Mg2HgS2Se (Cm)

This crystal was built from Cd2HgS2Se (Cm; itself made from CdS by substitution) by replacing Cd by Mg.

We optimised the atoms and lattice with plane-wave LDA in our DFT code, keeping the symmetry. We then ran the hybrid HSE06@PBE (GPAW) on the result. For comparison we relaxed it with the machine-learned potential MACE-MPA-0 and r2SCAN (our DFT code).

Computing times, on virtual CPUs of a shared Intel Xeon (Granite Rapids) server
Method | k-points | One run
LDA (our DFT code) | 7×7×5 | 1.8 min on 1 CPU
r2SCAN (our DFT code) | 7×7×5 | 2 min on 1 CPU
HSE06@PBE (GPAW) | 4×4×3 | not given
MACE-MPA-0 | n/a | under 1 s on 1 CPU
One run is the wall time to compute the 6-atom cell from scratch, at fixed geometry with those k-points, plus any analysis of its bands, orbitals and charges, which differs between methods.

Spin-orbit coupling is left out of the properties listed below, though the crystal holds Hg. The formation energy's elemental references include the S8 molecule.

The crystal is monoclinic (Cm). Its primitive cell in extended XYZ format, in Å:
6
Lattice="4.2981 2.0474 5.1793 4.2981 -2.0474 5.1793 2.4359 0 -5.1626" pbc="T T T"
S 6.108 0 1.385
S 2.512 0 -0.455
Se 7.326 0 8.145
Mg 7.276 0 3.499
Mg 3.707 0 1.652
Hg 2.478 0 -5.108

Hg has 3 S at 2.52 and 1 Se at 2.62 Å.

Property | Method and value
Band gap (eV) | LDA gives 1.50, HSE06@PBE gives 2.66, r2SCAN gives 2.01
Formation energy (eV/atom) | LDA gives −1.015, MACE-MPA-0 gives −0.950
Volume per atom (Å³) | LDA gives 23.75, MACE-MPA-0 gives 25.77, r2SCAN gives 24.85
Mean static permittivity | LDA gives 9.6
Bulk modulus (GPa) | LDA gives 59, MACE-MPA-0 gives 50, r2SCAN gives 56
Harmonic-mean electron mass (m_e) | LDA gives 0.177
Harmonic-mean hole mass (m_e) | LDA gives 0.42
Mean electronic permittivity | LDA gives 5.79
Shear modulus (GPa) | LDA gives 17, MACE-MPA-0 gives 17, r2SCAN gives 18

In LDA the gap is direct; the valence edge is mainly S p and Se p.

At 0 K, LDA finds no imaginary vibration at the zone centre.